Tl2ZrBr6 (R-3)

The starting structure is a calculated one, made by putting other elements into a structure from the Materials Project or the Crystallography Open Database and relaxing it with the learned potential PET-OMat.

Method
Structure relaxed by r2SCAN+rVV10 in the program VASP. Also run on that structure: the hybrid HSE06 (VASP). Relaxed separately: rev-vdW-DF2 (VASP).

Computing times, on virtual CPUs of a shared AMD EPYC server
Method | k-points | One run
r2SCAN+rVV10 (VASP) | 4×4×4 | not given
rev-vdW-DF2 (VASP) | 4×4×4 | not given
r2SCAN (GPAW) | 4×4×4 | 6 min on 2 CPUs
TASK (GPAW) | 4×4×4 | 3.9 min on 2 CPUs
HSE06 (VASP) | 2×2×2 | not given
DD-r2SCANH (VASP) | 2×2×2 | not given
HSE06+BSE (VASP) | 4×4×4 | not given
One run is the wall time to compute the 9-atom cell from scratch, at fixed geometry with those k-points, plus any analysis of its bands, orbitals and charges, which differs between methods. One run of DD-r2SCANH (VASP) leaves out the run for its permittivity. The time of a method with +BSE in its name includes its semilocal bands and screening, but not the run whose gap it borrows.

Spin-orbit coupling is left out of the properties listed below, though the crystal holds Tl. The formation energy's elemental references include the Br2 molecule.

Structure
The crystal is trigonal (R-3). Its primitive cell in POSCAR format:
Tl2ZrBr6
1.0
3.7381 2.1582 5.9187
-3.7381 2.1582 5.9187
0 -4.3164 5.9187
Br Zr Tl
6 1 2
Direct
0.6979 0.806 0.243
0.3021 0.194 0.757
0.806 0.243 0.6979
0.194 0.757 0.3021
0.243 0.6979 0.806
0.757 0.3021 0.194
0 0 0
0.7421 0.7421 0.7421
0.2579 0.2579 0.2579

Properties
Property | Method and value
Band gap (eV) | r2SCAN+rVV10 gives 2.89, HSE06 gives 3.59, rev-vdW-DF2 gives 2.49
Formation energy (eV/atom) | r2SCAN+rVV10 gives −1.568, rev-vdW-DF2 gives −1.441
Volume per atom (Å³) | r2SCAN+rVV10 gives 31.83, rev-vdW-DF2 gives 32.13
Harmonic-mean electron mass (m_e) | r2SCAN+rVV10 gives 1.538, rev-vdW-DF2 gives 1.546
Harmonic-mean hole mass (m_e) | r2SCAN+rVV10 gives 1.44, rev-vdW-DF2 gives 1.33

In r2SCAN+rVV10 the gap is nearly direct; the valence edge is mainly Br p; the conduction edge is mainly Zr d. Excitons were added by the Bethe-Salpeter equation (HSE06+BSE, in VASP), on r2SCAN bands moved rigidly to the gap of HSE06. In tests, such excitons' binding energies lay 10 to 90% above those of published calculations. The ions are held still. In a polar crystal their screening weakens the real binding, at times severalfold if it is well under 1 eV. The equation's k-mesh and limited bands can put its refractive index 5% off, or 10% near the absorption edge. HSE06's gap is often 1 to 3 eV too narrow in a wide-gap crystal, and about 1 eV in a thin film, which puts the excitons too low by as much, and an index up to 15% too high. In HSE06+BSE, the lowest direct exciton's binding energy is 0.87 eV, the lowest bright exciton's energy is 3.01 eV and the mean refractive index at 589 nm is 2.43. The binding energy counts from the smallest direct gap, and that exciton is dark or weak.

Stability
At 0 K, rev-vdW-DF2 finds a vibration that is very soft or unstable, though local-orbital optB88-vdW in the program SIESTA finds no imaginary vibration at the zone centre.